Crystal record: CsRbMgI4 (I4mm)

CsRbMgI4 was derived from Cs2MgI4 (I4/mmm) by replacing 50% of the Cs by Rb in an ordered pattern.

How was it computed?
HSE06: hybrid DFT (VASP), gave the structure
G0W0@HSE06: many-body GW (VASP), at the HSE06 geometry
r2SCAN: meta-GGA DFT (VASP), relaxed for itself

Computing times, on virtual CPUs of a shared Intel Xeon server
Method | k-points | One run
HSE06 (VASP) | 2×2×2 | 2.8 min on 1 CPU
r2SCAN (VASP) | 5×5×5 | 3.3 min on 1 CPU
r2SCAN+rVV10 (VASP) | 5×5×5 | 3.4 min on 2 CPUs
DSH (VASP) | 3×3×3 | 2.8 min on 6 CPUs
G0W0@HSE06 (VASP) | 2×2×2 | 14 min on 16 CPUs
evGW@r2SCAN (VASP) | 2×2×2 | 13 min on 16 CPUs
One run is the wall time to compute the 7-atom cell from scratch, at fixed geometry with those k-points, plus any analysis of its bands, orbitals and charges, which differs between methods. One run of DSH (VASP) leaves out the run for its permittivity. Semilocal runs correct the energies, forces and stresses of HSE06 (VASP) for a coarse k-mesh, and a single run's time leaves them out.

The G0W0@HSE06 gap is rough, as its basis and k-mesh aren't fully converged. Spin-orbit coupling is left out of the properties listed below, though the crystal holds I. The formation energy's elemental references include the I2 molecule. The HSE06 k-mesh is coarse, which can put its gap about 0.1 eV off.

Where are the atoms?
Tetragonal, I4mm (No. 107), with a = 5.863 Å, c = 18.625 Å
Mg 2a (0, 0, 0.9994)
I 4b (0, 1/2, 0.0024), 2a (0, 0, 0.8433), 2a (0, 0, 0.1551)
Rb 2a (0, 0, 0.6382)
Cs 2a (0, 0, 0.3593)

What does the calculation predict?
Property | HSE06 | G0W0@HSE06 | r2SCAN
Band gap (eV) | 3.57 | 4.97 | 3.23
Formation energy (eV/atom) | −1.516 | n/a | −1.650
Volume per atom (Å³) | 45.73 | n/a | 45.41
Bulk modulus (GPa) | 12 | n/a | 13
Harmonic-mean electron mass (m_e) | n/a | n/a | 0.478

In HSE06 the gap is indirect; the valence edge is mainly I p; the conduction edge is mainly Mg s and I p. evGW@r2SCAN tends to overestimate gaps. The self-consistent evGW@r2SCAN in the program VASP gives a band gap of 5.49 eV.

What is known of its stability?
At 0 K, PBEsol in the program GPAW finds no imaginary vibration at the zone centre, though the machine-learned potential PET-OMAD-S finds a vibration that is very soft or unstable.